Relaxed structures: NiCl2

The amount of Se in strained NiCl2 was varied, by putting it in place of one Cl atom in cells of 36, 21 and 12 atoms. In each cell the atoms and the lattice normal to the strained plane relaxed.

NiCl2 (R-3m), under -2% of biaxial strain in the (0001) plane, spin-polarized, relaxed in rev-vdW-DF2 (VASP):
{"group": "R-3m", "cell": {"a": 3.38, "c": 17.196}, "sites": [["Cl", "6c", 0, 0, 0.2554], ["Ni", "3a", 0, 0, 0]]}

Se substituting for Cl in NiCl2 (R-3m), under -2% of biaxial strain in the (0001) plane, 4.17% Se, spin-polarized, relaxed in rev-vdW-DF2 (VASP):
36
Lattice="-5.0696 4.8827 5.7367 -5.0696 -4.8827 -5.7367 -5.0696 -6.8252 5.7285" pbc="T T T"
Ni -5.07 -4.882 -5.73
Se -5.07 -4.902 -1.41
Cl -8.452 -4.879 -1.338
Cl -6.772 -1.934 -1.338
Cl -3.367 -1.934 -1.338
Ni -8.451 -8.78 0.002
Ni -10.139 -5.855 0.001
Ni -6.747 -5.846 -0.025
Ni -5.07 -2.955 -0.037
Ni -8.449 -2.925 0.002
Ni -6.756 0.001 0.008
Ni -3.383 0.001 0.008
Cl -10.139 -9.76 1.344
Cl -8.458 -6.83 1.34
Cl -10.139 -3.901 1.341
Cl -6.76 -3.908 1.328
Cl -3.379 -3.908 1.328
Cl -8.448 -0.977 1.346
Cl -5.07 -0.96 1.35
Cl -1.691 -0.977 1.346
Cl -13.522 -5.848 4.398
Cl -10.139 -5.847 4.395
Cl -6.757 -5.848 4.398
Cl -11.837 -2.935 4.396
Cl -8.442 -2.935 4.396
Cl -5.07 -2.924 4.395
Cl -6.757 0.004 4.399
Cl -5.07 2.934 4.4
Ni -10.139 -3.901 5.734
Ni -6.758 -3.898 5.739
Ni -8.462 -0.963 5.712
Ni -6.76 1.958 5.739
Cl -11.83 -4.869 7.077
Cl -8.449 -4.869 7.077
Cl -10.139 -1.939 7.057
Cl -6.751 -1.947 7.077

Se substituting for Cl in NiCl2 (R-3m), under -2% of biaxial strain in the (0001) plane, 7.14% Se, spin-polarized, relaxed in rev-vdW-DF2 (VASP):
{"group": "R3", "cell": {"a": 8.942, "c": 17.146}, "sites": [["Cl", "3a", 0, 0, 0.7456], ["Cl", "9b", 0.0463, 0.8097, 0.9224], ["Cl", "9b", 0.0474, 0.8103, 0.4109], ["Cl", "9b", 0.1431, 0.4287, 0.7459], ["Cl", "9b", 0.1437, 0.4299, 0.2558], ["Ni", "3a", 0, 0, 0.001], ["Ni", "9b", 0.0481, 0.8098, 0.6675], ["Ni", "9b", 0.1444, 0.4307, 0.9983], ["Se", "3a", 0, 0, 0.2509]]}

Se substituting for Cl in NiCl2 (R-3m), under -2% of biaxial strain in the (0001) plane, 12.5% Se, spin-polarized, relaxed in rev-vdW-DF2 (VASP):
{"group": "R3m", "cell": {"a": 6.76, "c": 17.212}, "sites": [["Cl", "3a", 0, 0, 0.7456], ["Cl", "9b", 0.0002, 0.5001, 0.2561], ["Cl", "9b", 0.1668, 0.3336, 0.0781], ["Ni", "3a", 0, 0, 0.0009], ["Ni", "9b", 0.0017, 0.5008, 0.9993], ["Se", "3a", 0, 0, 0.2529]]}
